Relaxed structures: PbO2

Films of PbO2 were cut with (100) or (110) faces. Each has the bulk's composition, and bare surfaces. The in-plane lattice was held at the bulk's, and all atoms relaxed.

PbO2 (I4/m), relaxed in PBEsol (GPAW):
{"group": "I4/m", "cell": {"a": 11.192, "c": 3.372}, "sites": [["O", "8h", 0.0415, 0.6602, 0], ["O", "8h", 0.1552, 0.21, 0.5], ["Pb", "8h", 0.1511, 0.335, 0]]}

The (100) surface of PbO2 (I4/m), 11.2 Å film, relaxed in r2SCAN (VASP):
24
Lattice="3.3878 0 0 0 11.218 0 0 0 23.2911" pbc="T T F"
O 0 7.472 6.191
Pb 1.694 7.571 7.442
O 1.694 5.282 7.731
O 1.694 2.586 7.974
Pb 0 4.003 8.115
O 1.694 9.713 8.234
O 0 7.51 8.975
Pb 0 9.579 9.603
O 0 0.547 9.861
Pb 1.694 1.866 10.141
O 0 3.335 10.16
O 1.694 9.498 11.026
O 1.694 1.72 12.265
O 0 7.883 13.131
Pb 1.694 9.352 13.15
O 0 10.671 13.43
Pb 0 1.639 13.688
O 0 3.708 14.316
O 1.694 1.505 15.057
Pb 0 7.215 15.176
O 1.694 8.632 15.317
O 1.694 5.936 15.56
Pb 1.694 3.647 15.849
O 0 3.746 17.1

The (100) surface of PbO2 (I4/m), 11.2 Å film, relaxed in PBEsol (GPAW):
24
Lattice="3.3718 0 0 0 11.1914 0 0 0 23.2911" pbc="T T F"
O 0 7.452 6.219
Pb 1.686 7.548 7.476
O 1.686 5.266 7.739
O 1.686 2.575 7.972
Pb 0 3.989 8.128
O 1.686 9.688 8.248
O 0 7.482 9.002
Pb 0 9.551 9.617
O 0 0.545 9.85
Pb 1.686 1.86 10.135
O 0 3.328 10.168
O 1.686 9.477 11.034
O 1.686 1.714 12.257
O 0 7.863 13.123
Pb 1.686 9.331 13.156
O 0 10.646 13.441
Pb 0 1.64 13.675
O 0 3.709 14.289
O 1.686 1.504 15.043
Pb 0 7.203 15.163
O 1.686 8.617 15.319
O 1.686 5.925 15.552
Pb 1.686 3.643 15.815
O 0 3.74 17.072

The (110) surface of PbO2 (I4/m), 15.9 Å film, relaxed in r2SCAN (VASP):
24
Lattice="8.1112 -0.0023 0 -0.7066 3.3133 0 0 0 28.0041" pbc="T T F"
O 2.679 2.303 6.403
Pb 3.653 0.779 7.497
O 4.465 2.684 8.355
O 7.322 1.562 8.961
O 2.269 0.484 9.111
Pb 5.934 2.997 9.888
Pb 1.027 1.951 10.179
O 5.384 1.148 10.935
O 0.361 0.077 11.108
O 2.573 2.281 11.644
Pb 3.975 0.848 12.538
O 4.557 2.704 13.555
O 2.847 0.607 14.449
Pb 3.43 2.463 15.467
O 4.832 1.03 16.36
O 7.044 3.234 16.896
O 2.02 2.163 17.069
Pb 6.378 1.36 17.825
Pb 1.47 0.314 18.116
O 5.135 2.827 18.893
O 0.082 1.75 19.043
O 2.94 0.627 19.649
Pb 3.752 2.532 20.507
O 4.726 1.008 21.601

The (110) surface of PbO2 (I4/m), 15.9 Å film, relaxed in PBEsol (GPAW):
24
Lattice="8.0911 0.0016 0 -0.7032 3.2977 0 0 0 28.0041" pbc="T T F"
O 2.683 2.296 6.424
Pb 3.653 0.779 7.522
O 4.469 2.677 8.363
O 7.305 1.558 8.972
O 2.263 0.483 9.124
Pb 5.926 2.988 9.907
Pb 1.024 1.942 10.188
O 5.374 1.146 10.948
O 0.364 0.078 11.125
O 2.562 2.27 11.658
Pb 3.961 0.845 12.545
O 4.554 2.695 13.555
O 2.833 0.604 14.449
Pb 3.426 2.455 15.459
O 4.826 1.029 16.347
O 7.024 3.222 16.879
O 2.014 2.153 17.056
Pb 6.364 1.357 17.816
Pb 1.462 0.312 18.097
O 5.124 2.817 18.88
O 0.083 1.741 19.032
O 2.919 0.622 19.641
Pb 3.735 2.52 20.482
O 4.704 1.003 21.58
